Crystal record: Ru5TiSi4 (P4/mmm)

This crystal was derived from Ru5GeSi4 (P4/mmm) by replacing Ge by Ti.

Method
r2SCAN: meta-GGA DFT (our DFT code), gave the structure
HSE06: hybrid DFT (our DFT code), at the r2SCAN geometry
PBEsol: plane-wave DFT (our DFT code), relaxed for itself

Computing times, on virtual CPUs of a shared AMD EPYC server
Method | k-points | One run
r2SCAN (our DFT code) | 10×10×2 | 30 s on 1 CPU
PBEsol (our DFT code) | 10×10×2 | 25 s on 1 CPU
TM (VASP) | 10×10×2 | not given
MS2 (GPAW) | 10×10×2 | not given
HSE06 (our DFT code) | 10×10×2 | 44 s on 4 CPUs
HISS (our DFT code) | 10×10×2 | 54 s on 4 CPUs
One run is the wall time to compute the 10-atom cell from scratch, at fixed geometry with those k-points, plus any analysis of its bands, orbitals and charges, which differs between methods.

The resistivity is only the part that phonons cause in a perfect, ordered crystal, by the Boltzmann equation with harmonic phonons and no thermal expansion. In tests, half of 74 compounds measured 1.1 to 2 times r2SCAN's value, or 1.2 to 2.1 times PBEsol's, in part from their defects. A quarter measured more, carbides often several times as much, and a few about a third less than was computed. The mean over directions is the inverse of the mean conductivity, and is near a polycrystal's value. HSE06 tends to make a metal's bands too wide and its moments too large, so a GGA is often nearer to measurement. The density of states is a broadened average over interpolated bands, and can be 20% or more from the value at the Fermi level itself.

Properties
Property | r2SCAN | HSE06 | PBEsol
Formation energy (eV/atom) | −0.701 | n/a | −0.735
Volume per atom (Å³) | 12.76 | n/a | 12.68
Resistivity from phonons at 300 K (mean over directions), in μΩ cm | 11.5 | n/a | 10.8
Bulk modulus (GPa) | n/a | n/a | 267
Density of states at E_F (states/eV per atom) | 0.22 | 0.12 | 0.22

It has no band gap in r2SCAN, and the states at the Fermi level are mainly Ti d and Ru d. It has none in HSE06 or HISS either.

Stability
At 0 K, r2SCAN finds no imaginary vibration in a supercell of 320 atoms.

Structure
The crystal is tetragonal (P4/mmm). Its primitive cell in POSCAR format:
Ru5TiSi4
1.0
2.9477 0 0
0 2.9477 0
0 0 14.6882
Si Ti Ru
4 1 5
Direct
0.5 0.5 0.0985
0.5 0.5 0.9015
0.5 0.5 0.2965
0.5 0.5 0.7035
0.5 0.5 0.5
0 0 0
0 0 0.1971
0 0 0.8029
0 0 0.3927
0 0 0.6073